Relaxed structures: SnSi3C2Ge2

One point defect at a time was put into SnSi3C2Ge2: Ge vacancy (3-fold site); O interstitial. The perfect cell has 32 atoms. Its lattice was held, and the atoms relaxed.

SnSi3C2Ge2 (R3m), relaxed in PBEsol (VASP):
{"group": "R3m", "cell": {"a": 3.602, "c": 35.992}, "sites": [["C", "3a", 0, 0, 0.2508], ["C", "3a", 0, 0, 0.7442], ["Ge", "3a", 0, 0, 0.5041], ["Ge", "3a", 0, 0, 0.9977], ["Si", "3a", 0, 0, 0.1979], ["Si", "3a", 0, 0, 0.692], ["Si", "3a", 0, 0, 0.9318], ["Sn", "3a", 0, 0, 0.4315]]}

A neutral Ge vacancy (3-fold site) in SnSi3C2Ge2 (R3m), 32-atom cell, relaxed in PBEsol (VASP):
{"group": "R3m", "cell": {"a": 7.204, "c": 35.992}, "sites": [["C", "3a", 0, 0, 0.2555], ["C", "3a", 0, 0, 0.7504], ["C", "9b", 0.0023, 0.5011, 0.2553], ["C", "9b", 0.1722, 0.3445, 0.0844], ["Ge", "3a", 0, 0, 0.0039], ["Ge", "9b", 0.167, 0.334, 0.3357], ["Ge", "9b", 0.1736, 0.3473, 0.8283], ["Si", "3a", 0, 0, 0.0713], ["Si", "3a", 0, 0, 0.3071], ["Si", "3a", 0, 0, 0.8033], ["Si", "9b", 0.0048, 0.5024, 0.0685], ["Si", "9b", 0.1668, 0.3336, 0.64], ["Si", "9b", 0.2057, 0.4113, 0.1372], ["Sn", "3a", 0, 0, 0.5603], ["Sn", "9b", 0.0024, 0.5012, 0.568]]}

A neutral O interstitial in SnSi3C2Ge2 (R3m), 32-atom cell, relaxed in PBEsol (VASP):
33
Lattice="3.6018 -6.2386 0 3.6018 6.2386 0 0 4.159 11.9973" pbc="T T T"
Si 3.536 -2.053 0.838
Si 1.802 1.052 0.85
Si 5.358 1.102 0.838
Si 3.46 4.254 0.96
C 3.57 -2.048 2.724
C 1.796 1.055 2.731
C 5.37 1.07 2.724
C 3.538 4.208 2.822
Sn 3.585 -4.137 3.438
Sn 1.775 -1.014 3.507
Sn 5.348 -0.996 3.508
Sn 3.578 2.108 3.507
Ge 0.007 2.088 6.036
Ge 1.887 -1.034 6.136
Ge 3.651 2.021 6.136
Ge 1.966 5.116 6.082
Si 3.781 -0.091 7.034
Si 1.826 3.047 7.07
Si 5.439 3.111 7.072
Si 3.688 6.272 7.07
C 3.993 -0.213 8.924
C 1.761 3.051 8.964
C 5.539 3.053 8.963
C 3.652 6.326 8.964
Si 3.691 4.12 9.421
Si 3.764 -2.197 9.471
Si 5.596 0.976 9.471
Si 1.5 1.226 9.632
O 2.941 0.394 9.651
Ge 3.596 4.175 11.809
Ge 3.572 -2.019 11.851
Ge 5.346 1.055 11.851
Ge 5.221 7.396 11.974
